Relaxed structures: NbWMoSe6

In NbWMoSe6, every Nb atom was replaced by Ti or V. Each began in the structure of NbWMoSe6, and the atoms and the lattice relaxed within its symmetry.

NbWMoSe6 (P3m1), relaxed in LDA (VASP):
{"group": "P3m1", "cell": {"a": 3.309, "c": 18.72}, "sites": [["Mo", "1c", "2/3", "1/3", 0.3344], ["Nb", "1b", "1/3", "2/3", 0.6656], ["Se", "1a", 0, 0, 0.5748], ["Se", "1a", 0, 0, 0.7561], ["Se", "1b", "1/3", "2/3", 0.2467], ["Se", "1b", "1/3", "2/3", 0.4217], ["Se", "1c", "2/3", "1/3", 0.0863], ["Se", "1c", "2/3", "1/3", 0.9101], ["W", "1a", 0, 0, 0.9982]]}

TiWMoSe6 (P3m1), relaxed in rVV10 (our DFT code):
{"group": "P3m1", "cell": {"a": 3.411, "c": 19.37}, "sites": [["Mo", "1c", "2/3", "1/3", 0.3329], ["Se", "1a", 0, 0, 0.5806], ["Se", "1a", 0, 0, 0.7514], ["Se", "1b", "1/3", "2/3", 0.2468], ["Se", "1b", "1/3", "2/3", 0.4189], ["Se", "1c", "2/3", "1/3", 0.0854], ["Se", "1c", "2/3", "1/3", 0.9126], ["Ti", "1b", "1/3", "2/3", 0.6662], ["W", "1a", 0, 0, 0.999]]}

VWMoSe6 (P3m1), spin-polarized, relaxed in rVV10 (our DFT code):
{"group": "P3m1", "cell": {"a": 3.365, "c": 19.447}, "sites": [["Mo", "1c", "2/3", "1/3", 0.334], ["Se", "1a", 0, 0, 0.5832], ["Se", "1a", 0, 0, 0.7486], ["Se", "1b", "1/3", "2/3", 0.2475], ["Se", "1b", "1/3", "2/3", 0.4205], ["Se", "1c", "2/3", "1/3", 0.0849], ["Se", "1c", "2/3", "1/3", 0.9111], ["V", "1b", "1/3", "2/3", 0.666], ["W", "1a", 0, 0, 0.9981]]}

VWMoSe6 (P3m1), spin-polarized, relaxed in LDA (VASP) (doubtful):
{"group": "P3m1", "cell": {"a": 3.261, "c": 18.595}, "sites": [["Mo", "1c", "2/3", "1/3", 0.3379], ["Se", "1a", 0, 0, 0.5814], ["Se", "1a", 0, 0, 0.7493], ["Se", "1b", "1/3", "2/3", 0.2486], ["Se", "1b", "1/3", "2/3", 0.4267], ["Se", "1c", "2/3", "1/3", 0.0845], ["Se", "1c", "2/3", "1/3", 0.9051], ["V", "1b", "1/3", "2/3", 0.6655], ["W", "1a", 0, 0, 0.9947]]}

VWMoSe6 (P3m1), held on the lattice of NbWMoSe6, spin-polarized, relaxed in r2SCAN+rVV10 (our DFT code):
{"group": "P3m1", "cell": {"a": 3.359, "c": 19.398}, "sites": [["Mo", "1c", "2/3", "1/3", 0.3335], ["Se", "1a", 0, 0, 0.5849], ["Se", "1a", 0, 0, 0.7473], ["Se", "1b", "1/3", "2/3", 0.249], ["Se", "1b", "1/3", "2/3", 0.418], ["Se", "1c", "2/3", "1/3", 0.083], ["Se", "1c", "2/3", "1/3", 0.9135], ["V", "1b", "1/3", "2/3", 0.6662], ["W", "1a", 0, 0, 0.9983]]}

VWMoSe6 (P3m1), held on the lattice of NbWMoSe6, spin-polarized, relaxed in rVV10 (our DFT code):
{"group": "P3m1", "cell": {"a": 3.409, "c": 19.438}, "sites": [["Mo", "1c", "2/3", "1/3", 0.334], ["Se", "1a", 0, 0, 0.5835], ["Se", "1a", 0, 0, 0.748], ["Se", "1b", "1/3", "2/3", 0.2481], ["Se", "1b", "1/3", "2/3", 0.4199], ["Se", "1c", "2/3", "1/3", 0.0844], ["Se", "1c", "2/3", "1/3", 0.9119], ["V", "1b", "1/3", "2/3", 0.6659], ["W", "1a", 0, 0, 0.9982]]}
